Computed properties of Li2InFeSe4 (F222)

This crystal was built from Li2InFeO4 (I-4m2; itself made from LiFeO2 by substitution) by replacing O by Se.

VASP relaxed the cell in PBE, with PBE PAW potentials (Li_sv, Fe, Se, In_d), a 520 eV cutoff, Gaussian smearing of 0.1 eV.

Computing times, on virtual CPUs of a shared server
Method | k-points | One run
PBE (VASP) | 5×5×4 | 4.2 min on 16 CPUs
One run is the wall time to compute the 16-atom cell from scratch, at fixed geometry with those k-points, plus any analysis of its bands, orbitals and charges, which differs between methods.

To within 0.02 Å, the relaxed crystal has the higher symmetry I-4m2. A machine-learned potential finds that this structure, once disturbed, distorts and gains at least 18 meV per atom. In a test of crystals so near a higher symmetry, about one in twenty had stopped over 1 meV per atom short of its minimum. The density of states is a broadened average over interpolated bands, and can be 20% or more from the value at the Fermi level itself. Bulk Li2InFeSe4 was computed with one antiparallel order, which can lower its symmetry. At its relaxed geometry under PBE, the parallel order ends about 190 meV per magnetic atom higher, and no other order was tried.

The crystal is orthorhombic (F222). Its 16-atom cell in extended XYZ format, in Å:
16
Lattice="-2.7459 2.7459 5.5353 -2.7459 2.7459 -5.5353 -5.4937 -5.4937 0" pbc="T T T"
Li -2.746 2.746 0
Li -5.493 -2.747 -2.768
Li -2.747 -2.747 0
Li -2.746 -0.001 2.768
Se -2.746 2.746 3.092
Se -5.493 -2.747 0.085
Se -8.239 -0.001 -0.085
Se -2.746 2.746 -3.092
Se -5.493 -0.001 -2.444
Se -5.492 2.745 0.085
Se -2.746 0 -0.085
Se -5.493 -0.001 2.444
Fe 0 0 0
Fe -5.493 -0.001 0
In -5.493 -2.747 2.768
In -2.746 0 -2.768

Formation energy (eV/atom): PBE gives −0.615
Volume per atom (Å³): PBE gives 20.88
Density of states within 0.4 eV of E_F (states/eV per atom): PBE gives 0.46

It has no band gap in PBE, and the states at the Fermi level are mainly Fe d and Se p.